Crystal record: HfZrSi2Se8 (C222)

This crystal was derived from ZrTiO4 (I-4m2; itself made from TiO2 by substitution) by replacing 50% of the Zr by Hf in an ordered pattern, then replacing O by Se, then replacing Ti by Si.

How was it computed?
Structure relaxed by r2SCAN in the program VASP. Relaxed separately: PBEsol (VASP).

Computing times, on virtual CPUs of a shared server
Method | k-points | One run
r2SCAN (VASP) | 5×6×6 | 3.7 min on 6 CPUs
PBEsol (VASP) | 5×6×6 | 4.4 min on 2 CPUs
One run is the wall time to compute the 12-atom cell from scratch, at fixed geometry with those k-points, plus any analysis of its bands, orbitals and charges, which differs between methods.

The cell's proportions changed by 24% as it relaxed. A machine-learned potential finds that this structure, once disturbed, distorts and gains at least 124 meV per atom.

Where are the atoms?
The crystal is orthorhombic (C222). Its primitive cell in extended XYZ format, in Å:
12
Lattice="7.1375 0 0 0 -7.1365 0 0 3.5683 -6.2272" pbc="T T T"
Se 5.368 -1.789 -5.488
Se 1.769 1.789 -5.488
Se 0 0 -2.631
Se 3.569 -3.568 -2.648
Se 5.368 -1.779 -0.739
Se 1.769 -5.358 -0.739
Se 3.569 0 -3.579
Se 0 -3.568 -3.596
Si 5.366 -1.784 -3.114
Si 1.772 1.784 -3.114
Hf 0 0 0
Zr 3.569 -3.568 0

Hf has 6 Se at 2.62 to 2.63 Å; Zr has 6 Se at 2.64 to 2.65 Å; Si has 6 Se at 2.37 to 2.57 Å.

What does the calculation predict?
Band gap (eV): r2SCAN gives 0.74, PBEsol gives 0.56
Formation energy (eV/atom): r2SCAN gives −0.704, PBEsol gives −0.604
Volume per atom (Å³): r2SCAN gives 26.43, PBEsol gives 26.01
Harmonic-mean electron mass (m_e): r2SCAN gives 0.513, PBEsol gives 0.510

In r2SCAN the gap is nearly direct; the valence edge is mainly Se p; the conduction edge is mainly Se p and Si s. The machine-learned potential SevenNet-0 has no result, as it relaxes the crystal to another structure.